Crystal record: VGeO4 (I41md)

VGeO4 was built from TiO2 (P42/mnm) by replacing 50% of the Ti by V in an ordered pattern, then replacing Ti by Ge.

Method
PBEsol: plane-wave DFT (VASP), gave the structure
PET-OMat-S: machine-learned potential, relaxed for itself

Computing times, on virtual CPUs of a shared server
Method | k-points | One run
PBEsol (VASP) | 8×8×8 | 2.7 min on 12 CPUs
PET-OMat-S | n/a | under 1 s on 1 CPU
One run is the wall time to compute the 12-atom cell from scratch, at fixed geometry with those k-points, plus any analysis of its bands, orbitals and charges, which differs between methods.

PBEsol often misses the gap of magnetic compounds like this one. Bulk VGeO4 was computed with parallel spins. At its relaxed geometry under PBEsol, one antiparallel start ends within 15 meV per magnetic atom, so the true order is left open.

Structure
{"space_group": "I41md (No. 109)", "abc_angstrom": [6.262, 6.262, 5.874], "angles": [90, 90, 90], "sites": [["O", "8b", 0.197, 0, 0.4952], ["O", "8b", 0.1942, 0, 0.0031], ["V", "4a", 0, 0, 0.752], ["Ge", "4a", 0, 0, 0.2514]]}

V has 6 O at 1.90 to 1.95 Å; Ge has 6 O at 1.89 to 1.92 Å.

Stability
At 0 K, PET-OMat-S finds no imaginary vibration at the zone centre.

Properties
Property | PBEsol | PET-OMat-S
Formation energy (eV/atom) | −2.092 | n/a
Spin moment per atom (μB) | 0.17 | n/a
Volume per atom (Å³) | 9.60 | 10.01
Bulk modulus (GPa) | n/a | 220

It has no band gap in PBEsol.